Relaxed structures: CuAlSnTe4

In CuAlSnTe4, every Al atom was replaced by Ga or In. Each began in the structure of CuAlSnTe4, and the atoms and the lattice relaxed within its symmetry.

CuAlSnTe4 (I-4), relaxed in r2SCAN+SOC (our DFT code):
{"group": "I-4", "cell": {"a": 6.058, "c": 12.133}, "sites": [["Al", "2b", 0, 0, 0.5], ["Cu", "2a", 0, 0, 0], ["Sn", "2d", 0, 0.5, 0.75], ["Te", "8g", 0.2234, 0.7303, 0.1231]]}

CuAlSnTe4 (I-4), relaxed in LDA (CP2K):
{"group": "I-4", "cell": {"a": 5.924, "c": 11.907}, "sites": [["Al", "2b", 0, 0, 0.5], ["Cu", "2a", 0, 0, 0], ["Sn", "2d", 0, 0.5, 0.75], ["Te", "8g", 0.2151, 0.7243, 0.1257]]}

CuGaSnTe4 (I-4), relaxed in PBEsol (our DFT code):
{"group": "I-4", "cell": {"a": 5.924, "c": 11.995}, "sites": [["Cu", "2a", 0, 0, 0], ["Ga", "2b", 0, 0, 0.5], ["Sn", "2d", 0, 0.5, 0.75], ["Te", "8g", 0.2102, 0.7223, 0.126]]}

CuGaSnTe4 (I-4), relaxed in r2SCAN (our DFT code):
{"group": "I-4", "cell": {"a": 6.039, "c": 12.116}, "sites": [["Cu", "2a", 0, 0, 0], ["Ga", "2b", 0, 0, 0.5], ["Sn", "2d", 0, 0.5, 0.75], ["Te", "8g", 0.2215, 0.7298, 0.1239]]}

CuGaSnTe4 (I-4), relaxed in LDA (CP2K):
{"group": "I-4", "cell": {"a": 5.912, "c": 11.891}, "sites": [["Cu", "2a", 0, 0, 0], ["Ga", "2b", 0, 0, 0.5], ["Sn", "2d", 0, 0.5, 0.75], ["Te", "8g", 0.2127, 0.7235, 0.1265]]}

CuInSnTe4 (I-4), relaxed in HSE06 (our DFT code):
{"group": "I-4", "cell": {"a": 6.229, "c": 12.183}, "sites": [["Cu", "2a", 0, 0, 0], ["In", "2b", 0, 0, 0.5], ["Sn", "2d", 0, 0.5, 0.75], ["Te", "8g", 0.2192, 0.7464, 0.1294]]}

CuInSnTe4 (I-4), relaxed in PBEsol (our DFT code):
{"group": "I-4", "cell": {"a": 6.07, "c": 12.115}, "sites": [["Cu", "2a", 0, 0, 0], ["In", "2b", 0, 0, 0.5], ["Sn", "2d", 0, 0.5, 0.75], ["Te", "8g", 0.202, 0.7388, 0.1307]]}

CuInSnTe4 (I-4), relaxed in r2SCAN (our DFT code):
{"group": "I-4", "cell": {"a": 6.203, "c": 12.226}, "sites": [["Cu", "2a", 0, 0, 0], ["In", "2b", 0, 0, 0.5], ["Sn", "2d", 0, 0.5, 0.75], ["Te", "8g", 0.2136, 0.7468, 0.1284]]}

CuInSnTe4 (I-4), relaxed in r2SCAN+SOC (our DFT code):
{"group": "I-4", "cell": {"a": 6.203, "c": 12.249}, "sites": [["Cu", "2a", 0, 0, 0], ["In", "2b", 0, 0, 0.5], ["Sn", "2d", 0, 0.5, 0.75], ["Te", "8g", 0.2133, 0.7466, 0.1282]]}

CuInSnTe4 (I-4), relaxed in LDA (CP2K):
{"group": "I-4", "cell": {"a": 6.055, "c": 12.003}, "sites": [["Cu", "2a", 0, 0, 0], ["In", "2b", 0, 0, 0.5], ["Sn", "2d", 0, 0.5, 0.75], ["Te", "8g", 0.2042, 0.7395, 0.1313]]}

CuGaSnTe4 (I-4), held on the lattice of CuAlSnTe4, relaxed in HSE06 (our DFT code):
{"group": "I-4", "cell": {"a": 6.081, "c": 12.038}, "sites": [["Cu", "2a", 0, 0, 0], ["Ga", "2b", 0, 0, 0.5], ["Sn", "2d", 0, 0.5, 0.75], ["Te", "8g", 0.2266, 0.7299, 0.1251]]}

CuGaSnTe4 (I-4), held on the lattice of CuAlSnTe4, relaxed in PBEsol (our DFT code):
{"group": "I-4", "cell": {"a": 5.941, "c": 12.016}, "sites": [["Cu", "2a", 0, 0, 0], ["Ga", "2b", 0, 0, 0.5], ["Sn", "2d", 0, 0.5, 0.75], ["Te", "8g", 0.2112, 0.7233, 0.1256]]}

CuGaSnTe4 (I-4), held on the lattice of CuAlSnTe4, relaxed in r2SCAN (our DFT code):
{"group": "I-4", "cell": {"a": 6.057, "c": 12.112}, "sites": [["Cu", "2a", 0, 0, 0], ["Ga", "2b", 0, 0, 0.5], ["Sn", "2d", 0, 0.5, 0.75], ["Te", "8g", 0.2223, 0.7304, 0.1237]]}

CuGaSnTe4 (I-4), held on the lattice of CuAlSnTe4, relaxed in LDA (CP2K):
{"group": "I-4", "cell": {"a": 5.924, "c": 11.906}, "sites": [["Cu", "2a", 0, 0, 0], ["Ga", "2b", 0, 0, 0.5], ["Sn", "2d", 0, 0.5, 0.75], ["Te", "8g", 0.2134, 0.7242, 0.1263]]}
